Relaxed structures: LuTaO4

In LuTaO4, every Lu atom was replaced by Ti, Y, In or La. Each began in the structure of LuTaO4, and the atoms and the lattice relaxed within its symmetry.

InTaO4 (P-4m2), unstable to distortion according to a learned potential, relaxed in PBE (VASP):
{"group": "P-4m2", "cell": {"a": 3.543, "c": 5.544}, "sites": [["In", "1a", 0, 0, 0], ["O", "2g", 0, 0.5, 0.345], ["O", "2g", 0, 0.5, 0.7929], ["Ta", "1c", 0.5, 0.5, 0.5]]}

LaTaO4 (P-4m2), held on the lattice of LuTaO4, relaxed in PBE (VASP):
{"group": "P-4m2", "cell": {"a": 3.564, "c": 5.326}, "sites": [["La", "1a", 0, 0, 0], ["O", "2g", 0, 0.5, 0.3005], ["O", "2g", 0, 0.5, 0.73], ["Ta", "1c", 0.5, 0.5, 0.5]]}
